Relaxed structures: InPS4

A uniaxial stress strained InPS4 along [100]. Positive strain is tensile. The atoms and the rest of the lattice relaxed, so that the only stress is the imposed one.

InPS4 (I-4), relaxed in PBE (VASP):
{"group": "I-4", "cell": {"a": 5.849, "c": 9.144}, "sites": [["In", "2a", 0, 0, 0], ["P", "2c", 0, 0.5, 0.25], ["S", "8g", 0.196, 0.7267, 0.3683]]}

InPS4 (I-4), +1% uniaxial strain along [100], relaxed in PBE (VASP):
{"group": "C2", "cell": {"a": 8.318, "b": 9.086, "c": 5.862, "beta": 134.75}, "sites": [["In", "2a", 0, 0.0009, 0], ["P", "2b", 0, 0.7498, 0.5], ["S", "4c", 0.1955, 0.6311, 0.921], ["S", "4c", 0.2242, 0.8685, 0.5277]]}

InPS4 (I-4), +2% uniaxial strain along [100], relaxed in PBE (VASP):
{"group": "C2", "cell": {"a": 8.365, "b": 9.029, "c": 5.877, "beta": 134.5}, "sites": [["In", "2a", 0, 0.0018, 0], ["P", "2b", 0, 0.7495, 0.5], ["S", "4c", 0.1951, 0.6306, 0.9193], ["S", "4c", 0.2217, 0.8687, 0.5247]]}

InPS4 (I-4), +3% uniaxial strain along [100], relaxed in PBE (VASP):
{"group": "C2", "cell": {"a": 8.411, "b": 8.972, "c": 5.891, "beta": 134.25}, "sites": [["In", "2a", 0, 0.0027, 0], ["P", "2b", 0, 0.7493, 0.5], ["S", "4c", 0.1946, 0.6301, 0.9175], ["S", "4c", 0.2192, 0.869, 0.5217]]}

InPS4 (I-4), +3% uniaxial strain along [100], other dimensions held, relaxed in PBE (VASP):
{"group": "C2", "cell": {"a": 8.396, "b": 9.144, "c": 5.849, "beta": 134.15}, "sites": [["In", "2a", 0, 0.0037, 0], ["P", "2b", 0, 0.7491, 0.5], ["S", "4c", 0.1959, 0.6311, 0.919], ["S", "4c", 0.218, 0.8674, 0.5195]]}
